Relaxed structures: AgAu3O8

In AgAu3O8, every O atom was replaced by C or S. Each began in the structure of AgAu3O8, and the atoms and the lattice relaxed within its symmetry.

AgAu3O8 (Amm2), unstable to distortion according to a learned potential, relaxed in rev-vdW-DF2 (VASP):
{"group": "Amm2", "cell": {"a": 10.626, "b": 3.091, "c": 9.699}, "sites": [["Ag", "2a", 0, 0, 0.1006], ["Au", "2b", 0.5, 0, 0.2185], ["Au", "4c", 0.2435, 0, 0.8431], ["O", "2a", 0, 0, 0.4608], ["O", "2a", 0, 0, 0.7317], ["O", "2b", 0.5, 0, 0.5851], ["O", "2b", 0.5, 0, 0.8531], ["O", "4c", 0.1828, 0, 0.4597], ["O", "4c", 0.3068, 0, 0.2223]]}

AgAu3C8 (Amm2), held on the lattice of AgAu3O8, relaxed in rev-vdW-DF2 (VASP):
{"group": "Amm2", "cell": {"a": 10.629, "b": 3.091, "c": 9.697}, "sites": [["Ag", "2a", 0, 0, 0.0495], ["Au", "2b", 0.5, 0, 0.1992], ["Au", "4c", 0.2448, 0, 0.8843], ["C", "2a", 0, 0, 0.3076], ["C", "2a", 0, 0, 0.7187], ["C", "2b", 0.5, 0, 0.0078], ["C", "2b", 0.5, 0, 0.4327], ["C", "4c", 0.1143, 0, 0.3878], ["C", "4c", 0.3727, 0, 0.3702]]}
